Monoclinic WPdGe2 from first principles

WPdGe2 was built from RuPdGe2 (P21; itself made from CoSi by substitution) by replacing Ru by W.

How was it computed?
GPAW relaxed the cell in PBE, with GPAW's PBE PAW data sets, plane waves to 650 eV, Gaussian smearing of 0.1 eV. A copy was also relaxed with the machine-learned potential PET-OMat-S.

Computing times, on virtual CPUs of a shared server
Method | k-points | One run
PBE (GPAW) | 7×7×7 | 2.1 min on 4 CPUs
PET-OMat-S | n/a | under 1 s on 1 CPU
One run is the wall time to compute the 8-atom cell from scratch, at fixed geometry with those k-points, plus any analysis of its bands, orbitals and charges, which differs between methods.

The density of states is a broadened average over interpolated bands, and can be 20% or more from the value at the Fermi level itself.

Where are the atoms?
The crystal is monoclinic (P21). Its primitive cell in POSCAR format:
WPdGe2
1.0
0.1687 0 -5.1579
0 4.9019 0
5.0083 0 -0.0321
Ge W Pd
4 2 2
Direct
0.9309 0.3429 0.3493
0.0691 0.8429 0.6507
0.4239 0.6588 0.1272
0.5761 0.1588 0.8728
0.5992 0.6303 0.6122
0.4008 0.1303 0.3878
0.0989 0.368 0.8594
0.9011 0.868 0.1406

What does the calculation predict?
Property | Method and value
Formation energy (eV/atom) | PBE gives −0.078, PET-OMat-S gives −0.065
Volume per atom (Å³) | PBE gives 15.83, PET-OMat-S gives 15.82
Bulk modulus (GPa) | PET-OMat-S gives 152
Density of states at E_F (states/eV per atom) | PBE gives 0.33

It has no band gap in PBE, and the states at the Fermi level are mainly W d and Pd d.

What is known of its stability?
At 0 K, PET-OMat-S finds no imaginary vibration in a supercell of 64 atoms.